Relaxed structures: InGaAlSb3

In InGaAlSb3, every Sb atom was replaced by P or As. Each began in the structure of InGaAlSb3, and the atoms and the lattice relaxed within its symmetry.

InGaAlAs3 (P3m1), held on the lattice of InGaAlSb3, relaxed in PBEsol (Quantum ESPRESSO):
{"group": "P3m1", "cell": {"a": 4.431, "c": 10.831}, "sites": [["Al", "1a", 0, 0, 0.3267], ["As", "1a", 0, 0, 0.0844], ["As", "1b", "1/3", "2/3", 0.7619], ["As", "1c", "2/3", "1/3", 0.4044], ["Ga", "1b", "1/3", "2/3", 0.0047], ["In", "1c", "2/3", "1/3", 0.6677]]}
